Computed properties of W2Ta5N7 (P-6m2)

This crystal was derived from W2Mo5P7 (P-6m2; itself made from MoP by substitution) by replacing P by N, then replacing Mo by Ta.

How was it computed?
Structure relaxed by PBE in the program VASP. Relaxed separately: the machine-learned potential PET-OMAD-S.

Computing times, on virtual CPUs of a shared server
Method | k-points | One run
PBE (VASP) | 14×14×2 | 2.8 min on 4 CPUs
revTPSS (VASP) | 14×14×2 | 23 min on 4 CPUs
PET-OMAD-S | n/a | under 1 s on 1 CPU
One run is the wall time to compute the 14-atom cell from scratch, at fixed geometry with those k-points, plus any analysis of its bands, orbitals and charges, which differs between methods.

The density of states is a broadened average over interpolated bands, and can be 20% or more from the value at the Fermi level itself.

What does the calculation predict?
Method | Formation energy (eV/atom) | Volume per atom (Å³) | Bulk modulus (GPa) | Density of states within 0.4 eV of E_F (states/eV per atom)
PBE | −0.831 | 10.78 | n/a | 0.26
PET-OMAD-S | −1.057 | 10.48 | 328 | n/a

It has no band gap in PBE, and the states at the Fermi level are mainly W d and Ta d.

What is known of its stability?
At 0 K, PET-OMAD-S finds no imaginary vibration in a supercell of 56 atoms.

Where are the atoms?
The crystal is hexagonal, P-6m2 (No. 187), with a = 2.936 Å, c = 20.218 Å. Its sites are N 2g (0, 0, 0.0719), 2g (0, 0, 0.2157), 2g (0, 0, 0.3592), 1b (0, 0, 1/2); Ta 2i (2/3, 1/3, 0.1437), 1e (2/3, 1/3, 0), 2i (2/3, 1/3, 0.2875); W 2i (2/3, 1/3, 0.4301).